Relaxed structures: RuAs2

In RuAs2, every Ru atom was replaced by Fe or Os. Each began in the structure of RuAs2, and the atoms and the lattice relaxed within its symmetry.

RuAs2 (Pnnm), relaxed in PW91 (GPAW):
{"group": "Pnnm", "cell": {"a": 5.486, "b": 6.241, "c": 3.015}, "sites": [["As", "4g", 0.171, 0.3654, 0], ["Ru", "2a", 0, 0, 0]]}

FeAs2 (Pnnm), relaxed in r2SCAN (VASP):
{"group": "Pnnm", "cell": {"a": 5.251, "b": 5.964, "c": 2.87}, "sites": [["As", "4g", 0.1787, 0.3628, 0], ["Fe", "2a", 0, 0, 0]]}

OsAs2 (Pnnm), relaxed in r2SCAN (VASP):
{"group": "Pnnm", "cell": {"a": 5.423, "b": 6.21, "c": 3.042}, "sites": [["As", "4g", 0.171, 0.3663, 0], ["Os", "2a", 0, 0, 0]]}

OsAs2 (Pnnm), relaxed in PW91 (GPAW):
{"group": "Pnnm", "cell": {"a": 5.473, "b": 6.251, "c": 3.053}, "sites": [["As", "4g", 0.1712, 0.3652, 0], ["Os", "2a", 0, 0, 0]]}
